Relaxed structures: Ir4Cu

In Ir4Cu, every Ir atom was replaced by Co, Ru or Pd. Each began in the structure of Ir4Cu, and the atoms and the lattice relaxed within its symmetry.

Ir4Cu (I4/m), relaxed in PBEsol (GPAW):
{"group": "I4/m", "cell": {"a": 5.987, "c": 3.795}, "sites": [["Cu", "2a", 0, 0, 0], ["Ir", "8h", 0.1033, 0.6981, 0.5]]}

Co4Cu (I4/m), spin-polarized, relaxed in PBEsol (GPAW):
{"group": "I4/m", "cell": {"a": 5.513, "c": 3.506}, "sites": [["Co", "8h", 0.0934, 0.6997, 0.5], ["Cu", "2a", 0, 0, 0]]}

Ru4Cu (I4/m), relaxed in PBEsol (GPAW):
{"group": "I4/m", "cell": {"a": 5.936, "c": 3.709}, "sites": [["Cu", "2a", 0, 0, 0], ["Ru", "8h", 0.0924, 0.7017, 0.5]]}

Pd4Cu (I4/m), relaxed in r2SCAN (VASP):
{"group": "I4/m", "cell": {"a": 6.106, "c": 3.855}, "sites": [["Cu", "2a", 0, 0, 0], ["Pd", "8h", 0.104, 0.702, 0.5]]}

Pd4Cu (I4/m), relaxed in PBEsol (GPAW):
{"group": "I4/m", "cell": {"a": 6.051, "c": 3.834}, "sites": [["Cu", "2a", 0, 0, 0], ["Pd", "8h", 0.1035, 0.7017, 0.5]]}

Co4Cu (I4/m), held on the lattice of Ir4Cu, spin-polarized, relaxed in r2SCAN (VASP):
{"group": "I4/m", "cell": {"a": 6.02, "c": 3.819}, "sites": [["Co", "8h", 0.0894, 0.6979, 0.5], ["Cu", "2a", 0, 0, 0]]}

Co4Cu (I4/m), held on the lattice of Ir4Cu, spin-polarized, relaxed in PBEsol (GPAW):
{"group": "I4/m", "cell": {"a": 5.987, "c": 3.795}, "sites": [["Co", "8h", 0.0869, 0.6954, 0.5], ["Cu", "2a", 0, 0, 0]]}
